Relaxed structures: SrAg2Hg

Films of SrAg2Hg with (001) faces were cut to different thicknesses. Each has the bulk's composition, and bare surfaces. Indices refer to the conventional cell of the ordered crystal (Cmcm). The in-plane lattice was held at the bulk's, and all atoms relaxed.

The (001) surface of SrAg2Hg (Cmcm), 3.8 Å film, relaxed in PBE:
4
Lattice="6.1092 -0.0325 0 -1.9184 4.4777 0 0 0 15.8406" pbc="T T F"
Ag 3.92 1.679 6.542
Sr 0.845 0.362 7.92
Hg 1.967 3.492 7.92
Ag 3.92 1.679 9.299

The (001) surface of SrAg2Hg (Cmcm), 7.5 Å film, relaxed in PBE:
8
Lattice="6.1092 -0.0325 0 -1.9184 4.4777 0 0 0 19.6054" pbc="T T F"
Ag 3.87 1.658 6.683
Sr 0.847 0.363 7.833
Hg 1.992 3.503 7.934
Ag 3.901 1.671 9.456
Ag 0.29 2.774 10.15
Hg 2.199 0.942 11.672
Sr 3.344 4.082 11.773
Ag 0.321 2.787 12.923

The (001) surface of SrAg2Hg (Cmcm), 11.3 Å film, relaxed in PBE:
12
Lattice="6.1092 -0.0325 0 -1.9184 4.4777 0 0 0 23.3702" pbc="T T F"
Ag 3.843 1.646 6.651
Sr 0.871 0.373 7.951
Hg 2.014 3.513 7.969
Ag 3.926 1.682 9.409
Ag 0.293 2.776 10.266
Hg 2.184 0.936 11.685
Sr 3.335 4.079 11.685
Ag 0.293 2.776 13.104
Ag 3.926 1.682 13.961
Sr 0.871 0.373 15.42
Hg 2.014 3.513 15.401
Ag 3.843 1.646 16.719

The (001) surface of SrAg2Hg (Cmcm), 15.1 Å film, relaxed in PBE:
16
Lattice="6.1092 -0.0325 0 -1.9184 4.4777 0 0 0 27.1351" pbc="T T F"
Ag 3.871 1.658 6.662
Sr 0.858 0.368 7.954
Hg 1.992 3.503 7.972
Ag 3.937 1.687 9.424
Ag 0.298 2.777 10.262
Hg 2.194 0.94 11.671
Sr 3.324 4.074 11.745
Ag 0.282 2.771 13.088
Ag 3.909 1.675 14.047
Sr 0.867 0.371 15.39
Hg 1.997 3.505 15.464
Ag 3.893 1.668 16.873
Ag 0.254 2.758 17.711
Hg 2.199 0.942 19.163
Sr 3.333 4.078 19.181
Ag 0.32 2.787 20.473
